Relaxed structures: GaAlN2

One point defect at a time was put into GaAlN2: Ga vacancy (site 1 of 3); Ga vacancy (site 2 of 3). The perfect cell has 36 atoms. Its lattice was held, and the atoms relaxed.

A neutral Ga vacancy (site 1 of 3) in GaAlN2 (Cm), 36-atom cell, spin-polarized, relaxed in PBEsol (VASP):
35
Lattice="1.9411 0 -7.1997 -5.7755 4.7212 -0.011 5.7755 4.7212 0.011" pbc="T T T"
Al 5 3.158 -6.797
Al -0.755 4.721 -6.811
Al 5 6.285 -6.797
Al 2.389 1.553 -6.407
Al 2.36 4.721 -6.403
Al 2.389 7.89 -6.407
N 2.264 3.141 -5.365
N -3.51 4.721 -5.37
N 2.264 6.302 -5.365
N -0.44 1.576 -4.943
N -0.437 4.721 -4.943
N -0.44 7.866 -4.943
Ga 0.563 3.147 -4.413
Ga 6.317 4.721 -4.401
Ga 0.563 6.296 -4.413
Ga 3.654 3.139 -3.986
Ga -2.145 4.721 -3.996
Ga 3.654 6.303 -3.986
N 3.346 4.721 -2.992
N -2.299 3.145 -2.885
N -2.299 6.298 -2.885
N -4.733 4.721 -2.581
N 0.87 3.15 -2.487
N 0.87 6.293 -2.487
Al 1.799 1.593 -1.959
Al 1.79 4.721 -1.957
Al 1.799 7.85 -1.959
Ga -0.862 3.132 -1.6
Ga -0.862 6.311 -1.6
N -0.993 4.721 -0.464
N -1.004 1.699 -0.363
N -1.004 7.744 -0.363
N -3.654 3.148 -0.108
N 2.107 4.721 -0.097
N -3.654 6.294 -0.108

A neutral Ga vacancy (site 2 of 3) in GaAlN2 (Cm), 36-atom cell, spin-polarized, relaxed in PBEsol (VASP):
35
Lattice="1.9411 0 -7.1997 -5.7755 4.7212 -0.011 5.7755 4.7212 0.011" pbc="T T T"
Al 5.02 3.169 -6.816
Al -0.792 4.721 -6.796
Al 5.02 6.273 -6.816
Al 2.353 1.599 -6.414
Al 2.359 4.721 -6.407
Al 2.353 7.843 -6.414
N -3.345 4.721 -5.471
N 2.26 3.159 -5.356
N 2.26 6.283 -5.356
N -0.506 1.7 -4.988
N -0.506 7.742 -4.988
N -0.439 4.721 -4.93
Ga 0.574 3.14 -4.394
Ga 0.574 6.303 -4.394
Ga 3.652 3.162 -3.992
Ga -2.164 4.721 -3.981
Ga 3.652 6.28 -3.992
N -2.297 3.137 -2.884
N 3.48 4.721 -2.87
N -2.297 6.305 -2.884
N 0.874 3.158 -2.479
N 0.874 6.284 -2.479
N -4.861 4.721 -2.31
Al 1.814 1.599 -1.987
Al 1.803 4.721 -1.974
Al 1.814 7.843 -1.987
Ga -0.868 3.153 -1.58
Ga 4.922 4.721 -1.583
Ga -0.868 6.29 -1.58
N -1.001 1.577 -0.462
N -1.001 7.865 -0.462
N -1.013 4.721 -0.446
N -3.659 3.129 -0.117
N 2.106 4.721 -0.108
N -3.659 6.313 -0.117
